Relaxed structures: ErCuGe

Films of ErCuGe with (11-20) faces were cut to different thicknesses. Each has the bulk's composition, and bare surfaces. The in-plane lattice was held at the bulk's, and all atoms relaxed.

ErCuGe (P63mc), spin-polarized, relaxed in PBEsol:
{"group": "P6_3mc", "cell": {"a": 4.193, "c": 7.184}, "sites": [["Cu", "2b", "1/3", "2/3", 0.2232], ["Er", "2a", 0, 0, 0.4976], ["Ge", "2b", "1/3", "2/3", 0.7657]]}

The (11-20) surface of ErCuGe (P63mc), 4.2 Å film, spin-polarized, relaxed in PBEsol:
12
Lattice="7.1839 0 0 0 7.2629 0 0 0 15.1008" pbc="T T F"
Ge 1.491 1.255 6.549
Er 3.552 3.574 6.475
Er 7.144 3.688 6.475
Ge 5.082 6.008 6.549
Cu 5.83 1.068 6.595
Cu 2.238 6.195 6.595
Cu 2.238 2.564 8.506
Cu 5.83 4.699 8.506
Er 7.144 0.057 8.626
Ge 5.082 2.376 8.552
Ge 1.491 4.886 8.552
Er 3.552 7.206 8.626
